Computed properties of Ru3Zr2Si (P-3m1)

This crystal was derived from RuSi (Pm-3m) by replacing 66.7% of the Si by Zr in an ordered pattern.

Method
Structure relaxed by r2SCAN in the program VASP. Also run on that structure: the hybrid HSE06 (VASP). Relaxed separately: PBEsol (VASP).

Computing times, on virtual CPUs of a shared Intel Xeon server
Method | k-points | One run
r2SCAN (VASP) | 10×10×7 | 2.7 min on 2 CPUs
PBEsol (VASP) | 10×10×7 | 2.3 min on 1 CPU
SCAN+rVV10 (VASP) | 10×10×7 | 2.5 min on 2 CPUs
HSE06 (VASP) | 10×10×6 | 50 min on 16 CPUs
One run is the wall time to compute the 6-atom cell from scratch, at fixed geometry with those k-points, plus any analysis of its bands, orbitals and charges, which differs between methods. HSE06 (VASP) takes its exact exchange from every second k-point along each axis.

The thermal expansion is from quasi-harmonic theory to first order, for the perfect crystal. Against 74 measured crystals, r2SCAN's mean coefficient was typically 10% off, and one time in ten 30% or more. PBEsol's was no worse, at 9% and 21%. The phonons were computed in supercells, with k-meshes of their own. The learned potential's expansion is only a rough guide: typically 10% off PBEsol's, and at times a third or more.

Structure
The crystal is trigonal (P-3m1). Its primitive cell in fractional coordinates:
a, b, c = 4.448, 4.448, 5.489 Å; α, β, γ = 90°, 90°, 60°
Zr 0.3333 0.3333 0.8494
Zr 0 0 0.4839
Si 0.6667 0.6667 0.1667
Ru 0 0 0.0007
Ru 0.3333 0.3333 0.3326
Ru 0.6667 0.6667 0.6667

Properties
Method | Band gap (eV) | Formation energy (eV/atom) | Volume per atom (Å³) | Mean linear thermal expansion coefficient at 300 K (10⁻⁶/K)
r2SCAN | 0.10 | −0.744 | 15.67 | 6.97
HSE06 | 0.59 | n/a | n/a | n/a
PBEsol | 0.00 | −0.684 | 15.37 | 6.94

Stability
At 0 K, r2SCAN finds no imaginary vibration at the zone centre. Its r2SCAN energy of mixing from RuSi and RuZr in the Pm-3m structure is −38 meV/atom.